Computed properties of KCuSn2O3 (R-3m)

KCuSn2O3 was modelled from KNaSn2O3 (R-3m; itself made from K2Sn2O3 by substitution) by replacing Na by Cu.

The geometry is from LDA (VASP, 520 eV cutoff) under symmetry constraints. Single-point runs followed with the hybrid HSE06 (VASP) and PBEsol+U (Quantum ESPRESSO; U = 5.5 eV on Cu 3d with atomic projectors). Values from the machine-learned potential MACE-MPA-0 follow a separate relaxation.

Computing times, on virtual CPUs of a shared server
Method | k-points | One run
LDA (VASP) | 5×5×5 | not given
PBEsol+U (Quantum ESPRESSO) | 5×5×5 | 5.4 min on 1 CPU
LAK (VASP) | 5×5×5 | not given
HSE06 (VASP) | 3×3×3 | not given
MACE-MPA-0 | n/a | under 1 s on 1 CPU
One run is the wall time to compute the 7-atom cell from scratch, at fixed geometry with those k-points, plus any analysis of its bands, orbitals and charges, which differs between methods.

A machine-learned potential finds that this structure, once disturbed, distorts and gains at least 256 meV per atom.

Property | Method and value
Band gap (eV) | LDA gives 0.32, HSE06 gives 1.26, PBEsol+U gives 0.64
Formation energy (eV/atom) | LDA gives −1.050, MACE-MPA-0 gives −0.962
Volume per atom (Å³) | LDA gives 17.34, MACE-MPA-0 gives 19.91
Harmonic-mean electron mass (m_e) | LDA gives 0.707
Harmonic-mean hole mass (m_e) | LDA gives 0.15
Highest TO phonon at Γ (cm⁻¹) | LDA gives 734, MACE-MPA-0 gives 645

In LDA the gap is direct; the valence edge is mainly Sn p, Sn s and O p; the conduction edge is mainly Cu s. LAK in the program VASP disagrees on the harmonic-mean electron mass, giving 1.769 m_e.

At 0 K, LDA finds it unstable against strain.

The crystal is trigonal (R-3m). Its primitive cell in extended XYZ format, in Å:
7
Lattice="2.8674 1.6555 4.262 -2.8674 1.6555 4.262 0 -3.311 4.262" pbc="T T T"
O -1.434 0.828 2.131
O 0 -1.656 2.131
O 1.434 0.828 2.131
Cu 0 0 0
K 0 0 6.393
Sn 0 0 3.277
Sn 0 0 9.509

Cu has 6 O at 2.70 Å.